Pd4AsN7 (R3)

This crystal was derived from PdN2 (Pa-3) by replacing 12.5% of the N by As in an ordered pattern.

The geometry is from r2SCAN (VASP, 520 eV cutoff) under symmetry constraints. Values from PBEsol (VASP) and the machine-learned potential PET-MAD-S 1.6 follow a separate relaxation.

Computing times, on virtual CPUs of a shared Intel Xeon server
Method | k-points | One run
r2SCAN (VASP) | 7×7×7 | not given
r2SCAN (GPAW) | 7×7×7 | 14 min on 8 CPUs
PBEsol (VASP) | 7×7×7 | not given
SCAN (VASP) | 7×7×7 | not given
HSE06 (VASP) | 6×6×6 | not given
PET-MAD-S 1.6 | n/a | under 1 s on 1 CPU
PBEsol+DMFT (w2dynamics) | 6×6×6 | not given
One run is the wall time to compute the 12-atom cell from scratch, at fixed geometry with those k-points, plus any analysis of its bands, orbitals and charges, which differs between methods. HSE06 (VASP) takes its exact exchange from every second k-point along each axis. DMFT's k-points and times are for primitive cells, which can have fewer atoms, and one run covers its bands and all the iterations of its loop.

The crystal is trigonal (R3). Its primitive cell in POSCAR format:
Pd4AsN7
1.0
5.2627 -0.0093 -0.0093
-0.0093 5.2627 -0.0093
-0.0093 -0.0093 5.2627
As N Pd
1 7 4
Direct
0.4151 0.4151 0.4151
0.6081 0.6081 0.6081
0.0661 0.5665 0.9283
0.933 0.4258 0.0469
0.9283 0.0661 0.5665
0.0469 0.933 0.4258
0.5665 0.9283 0.0661
0.4258 0.0469 0.933
0.0009 0.0009 0.0009
0.5063 0.9869 0.5162
0.5162 0.5063 0.9869
0.9869 0.5162 0.5063

Method | Formation energy (eV/atom) | Volume per atom (Å³) | Bulk modulus (GPa)
r2SCAN | 0.405 | 12.15 | n/a
PBEsol | 0.372 | 11.45 | n/a
PET-MAD-S 1.6 | 0.380 | 12.07 | 93

It has no band gap in r2SCAN. In GPAW, r2SCAN gives a formation energy of 0.462 eV/atom. GAM in the program VASP has no result, as its relaxation didn't settle in 14 steps. Dynamical mean-field theory (PBEsol+DMFT in w2dynamics; U = 5.2 eV and J = 0.7 eV on Pd d; a static U of 2 eV on As p and 6 eV on N p) describes the paramagnet at 600 K. Such results depend on U and J, and a gap is typically 0.6 eV off. The paramagnet is an insulator, whose states are 45% Pd d just below the gap and 25% just above. It has a gap of about 0.2 eV and no large unscreened d moment.

At 0 K, PET-MAD-S 1.6 finds no imaginary vibration at the zone centre. In r2SCAN it is unstable against its elements.